Cubic Cd4SO3 from first principles

Cd4SO3 was built from ZnO (F-43m) by replacing Zn by Cd, then replacing 25% of the O by S in an ordered pattern.

Method
Structure relaxed by PBEsol in the program GPAW. Relaxed separately: the machine-learned potential SevenNet-l3i5.

Computing times, on virtual CPUs of a shared server
Method | k-points | One run
PBEsol (GPAW) | 5×5×5 | 91 s on 2 CPUs
r2SCAN (VASP) | 5×5×5 | not given
SevenNet-l3i5 | n/a | under 1 s on 1 CPU
One run is the wall time to compute the 8-atom cell from scratch, at fixed geometry with those k-points, plus any analysis of its bands, orbitals and charges, which differs between methods.

The formation energy's elemental references include the S8 molecule.

Structure
data_Cd4SO3
_symmetry_space_group_name_H-M 'P-43m'
_symmetry_Int_Tables_number 215
_cell_length_a 5.229
_cell_length_b 5.229
_cell_length_c 5.229
_cell_angle_alpha 90
_cell_angle_beta 90
_cell_angle_gamma 90
loop_
_atom_site_label
_atom_site_fract_x
_atom_site_fract_y
_atom_site_fract_z
S1 0 0 0
O1 0 0.5 0.5
Cd1 0.271 0.271 0.729

Cd has 3 O at 2.21 and 1 S at 2.45 Å.

Properties
Property | PBEsol | SevenNet-l3i5
Formation energy (eV/atom) | −0.869 | −0.867
Volume per atom (Å³) | 17.87 | 19.01
Bulk modulus (GPa) | n/a | 78

It has no band gap in PBEsol.

Stability
At 0 K, local-orbital PBE+D3(BJ) in the program SIESTA finds no imaginary vibration at the zone centre. Its PBEsol energy of mixing from CdO and CdS in the F-43m structure is +41 meV/atom.